Relaxed structures: RuCuAl

In RuCuAl, one Ru atom in 8 was replaced by Fe, Rh or Au. All runs used one cell of 24 atoms, in which the atoms and the lattice relaxed.

RuCuAl (F-43m), relaxed in N12 (VASP):
{"group": "F-43m", "cell": {"a": 5.594}, "sites": [["Al", "4d", 0.25, 0.25, 0.75], ["Cu", "4b", 0, 0, 0.5], ["Ru", "4c", 0.25, 0.25, 0.25]]}

RuCuAl (F-43m), relaxed in HISS (our DFT code):
{"group": "F-43m", "cell": {"a": 5.601}, "sites": [["Al", "4c", 0.25, 0.25, 0.25], ["Cu", "4b", 0, 0, 0.5], ["Ru", "4d", 0.25, 0.25, 0.75]]}

RuCuAl (F-43m), relaxed in HSE06 (our DFT code):
{"group": "F-43m", "cell": {"a": 5.621}, "sites": [["Al", "4d", 0.25, 0.25, 0.75], ["Cu", "4b", 0, 0, 0.5], ["Ru", "4c", 0.25, 0.25, 0.25]]}

Fe substituting for Ru in RuCuAl (F-43m), 1 in 8, spin-polarized, relaxed in PBEsol (our DFT code):
{"group": "F-43m", "cell": {"a": 11.205}, "sites": [["Al", "4c", 0.25, 0.25, 0.25], ["Al", "4d", 0.25, 0.25, 0.75], ["Al", "24f", 0, 0, 0.2448], ["Cu", "16e", 0.1199, 0.1199, 0.3801], ["Cu", "16e", 0.1271, 0.1271, 0.8729], ["Fe", "4b", 0, 0, 0.5], ["Ru", "4a", 0, 0, 0], ["Ru", "24g", 0.0047, 0.25, 0.25]]}

Fe substituting for Ru in RuCuAl (F-43m), 1 in 8, spin-polarized, relaxed in N12 (VASP) (doubtful):
{"group": "F-43m", "cell": {"a": 11.17}, "sites": [["Al", "4c", 0.25, 0.25, 0.25], ["Al", "4d", 0.25, 0.25, 0.75], ["Al", "24f", 0, 0, 0.2539], ["Cu", "16e", 0.1207, 0.1207, 0.1207], ["Cu", "16e", 0.1265, 0.1265, 0.6265], ["Fe", "4a", 0, 0, 0], ["Ru", "4b", 0, 0, 0.5], ["Ru", "24g", 0.0037, 0.25, 0.25]]}

Rh substituting for Ru in RuCuAl (F-43m), 1 in 8, spin-polarized, relaxed in PBEsol (our DFT code):
{"group": "F-43m", "cell": {"a": 11.221}, "sites": [["Al", "4c", 0.25, 0.25, 0.25], ["Al", "4d", 0.25, 0.25, 0.75], ["Al", "24f", 0, 0, 0.2502], ["Cu", "16e", 0.1249, 0.1249, 0.8751], ["Cu", "16e", 0.1261, 0.1261, 0.3739], ["Rh", "4b", 0, 0, 0.5], ["Ru", "4a", 0, 0, 0], ["Ru", "24g", 0.0011, 0.25, 0.75]]}

Rh substituting for Ru in RuCuAl (F-43m), 1 in 8, spin-polarized, relaxed in N12 (VASP):
{"group": "F-43m", "cell": {"a": 11.191}, "sites": [["Al", "4c", 0.25, 0.25, 0.25], ["Al", "4d", 0.25, 0.25, 0.75], ["Al", "24f", 0, 0, 0.2503], ["Cu", "16e", 0.125, 0.125, 0.625], ["Cu", "16e", 0.1258, 0.1258, 0.1258], ["Rh", "4a", 0, 0, 0], ["Ru", "4b", 0, 0, 0.5], ["Ru", "24g", 0.001, 0.25, 0.75]]}

Rh substituting for Ru in RuCuAl (F-43m), 1 in 8, spin-polarized, relaxed in r2SCAN (our DFT code):
{"group": "F-43m", "cell": {"a": 11.26}, "sites": [["Al", "4c", 0.25, 0.25, 0.25], ["Al", "4d", 0.25, 0.25, 0.75], ["Al", "24f", 0, 0, 0.25], ["Cu", "16e", 0.125, 0.125, 0.625], ["Cu", "16e", 0.126, 0.126, 0.126], ["Rh", "4a", 0, 0, 0], ["Ru", "4b", 0, 0, 0.5], ["Ru", "24g", 0.0011, 0.25, 0.75]]}

Au substituting for Ru in RuCuAl (F-43m), 1 in 8, relaxed in PBEsol (our DFT code):
{"group": "F-43m", "cell": {"a": 11.269}, "sites": [["Al", "4c", 0.25, 0.25, 0.25], ["Al", "4d", 0.25, 0.25, 0.75], ["Al", "24f", 0, 0, 0.254], ["Au", "4a", 0, 0, 0], ["Cu", "16e", 0.1262, 0.1262, 0.6262], ["Cu", "16e", 0.1271, 0.1271, 0.1271], ["Ru", "4b", 0, 0, 0.5], ["Ru", "24g", 0.0008, 0.25, 0.75]]}

Au substituting for Ru in RuCuAl (F-43m), 1 in 8, relaxed in N12 (VASP):
{"group": "F-43m", "cell": {"a": 11.241}, "sites": [["Al", "4c", 0.25, 0.25, 0.25], ["Al", "4d", 0.25, 0.25, 0.75], ["Al", "24f", 0, 0, 0.255], ["Au", "4a", 0, 0, 0], ["Cu", "16e", 0.1264, 0.1264, 0.6264], ["Cu", "16e", 0.1266, 0.1266, 0.1266], ["Ru", "4b", 0, 0, 0.5], ["Ru", "24g", 0.0006, 0.25, 0.75]]}

Au substituting for Ru in RuCuAl (F-43m), 1 in 8, relaxed in r2SCAN (our DFT code):
{"group": "F-43m", "cell": {"a": 11.309}, "sites": [["Al", "4c", 0.25, 0.25, 0.25], ["Al", "4d", 0.25, 0.25, 0.75], ["Al", "24f", 0, 0, 0.2458], ["Au", "4b", 0, 0, 0.5], ["Cu", "16e", 0.1263, 0.1263, 0.8737], ["Cu", "16e", 0.1272, 0.1272, 0.3728], ["Ru", "4a", 0, 0, 0], ["Ru", "24g", 0.0008, 0.25, 0.75]]}
